Relaxed structures: CoPt3

In CoPt3, one Co atom in 8 was replaced by Fe, Ni or Cu. All runs used one cell of 32 atoms, in which the atoms and the lattice relaxed.

Fe substituting for Co in CoPt3 (Pm-3m), 1 in 8, spin-polarized, relaxed in PBEsol:
{"group": "Pm-3m", "cell": {"a": 7.667}, "sites": [["Co", "1b", 0.5, 0.5, 0.5], ["Co", "3c", 0, 0.5, 0.5], ["Co", "3d", 0, 0, 0.5], ["Fe", "1a", 0, 0, 0], ["Pt", "12i", 0, 0.2502, 0.2502], ["Pt", "12j", 0.25, 0.25, 0.5]]}

Fe substituting for Co in CoPt3 (Pm-3m), 1 in 8, spin-polarized, relaxed in r2SCAN:
{"group": "Pm-3m", "cell": {"a": 7.745}, "sites": [["Co", "1b", 0.5, 0.5, 0.5], ["Co", "3c", 0, 0.5, 0.5], ["Co", "3d", 0, 0, 0.5], ["Fe", "1a", 0, 0, 0], ["Pt", "12i", 0, 0.2499, 0.2499], ["Pt", "12j", 0.25, 0.25, 0.5]]}

Ni substituting for Co in CoPt3 (Pm-3m), 1 in 8, spin-polarized, relaxed in PBEsol:
{"group": "Pm-3m", "cell": {"a": 7.657}, "sites": [["Co", "1b", 0.5, 0.5, 0.5], ["Co", "3c", 0, 0.5, 0.5], ["Co", "3d", 0, 0, 0.5], ["Ni", "1a", 0, 0, 0], ["Pt", "12i", 0, 0.2504, 0.2504], ["Pt", "12j", 0.2501, 0.2501, 0.5]]}

Ni substituting for Co in CoPt3 (Pm-3m), 1 in 8, spin-polarized, relaxed in r2SCAN:
{"group": "Pm-3m", "cell": {"a": 7.734}, "sites": [["Co", "1b", 0.5, 0.5, 0.5], ["Co", "3c", 0, 0.5, 0.5], ["Co", "3d", 0, 0, 0.5], ["Ni", "1a", 0, 0, 0], ["Pt", "12i", 0, 0.2498, 0.2498], ["Pt", "12j", 0.25, 0.25, 0.5]]}

Cu substituting for Co in CoPt3 (Pm-3m), 1 in 8, spin-polarized, relaxed in PBEsol:
{"group": "Pm-3m", "cell": {"a": 7.664}, "sites": [["Co", "1b", 0.5, 0.5, 0.5], ["Co", "3c", 0, 0.5, 0.5], ["Co", "3d", 0, 0, 0.5], ["Cu", "1a", 0, 0, 0], ["Pt", "12i", 0, 0.2511, 0.2511], ["Pt", "12j", 0.2501, 0.2501, 0.5]]}

Cu substituting for Co in CoPt3 (Pm-3m), 1 in 8, spin-polarized, relaxed in r2SCAN:
{"group": "Pm-3m", "cell": {"a": 7.738}, "sites": [["Co", "1b", 0.5, 0.5, 0.5], ["Co", "3c", 0, 0.5, 0.5], ["Co", "3d", 0, 0, 0.5], ["Cu", "1a", 0, 0, 0], ["Pt", "12i", 0, 0.2506, 0.2506], ["Pt", "12j", 0.2501, 0.2501, 0.5]]}
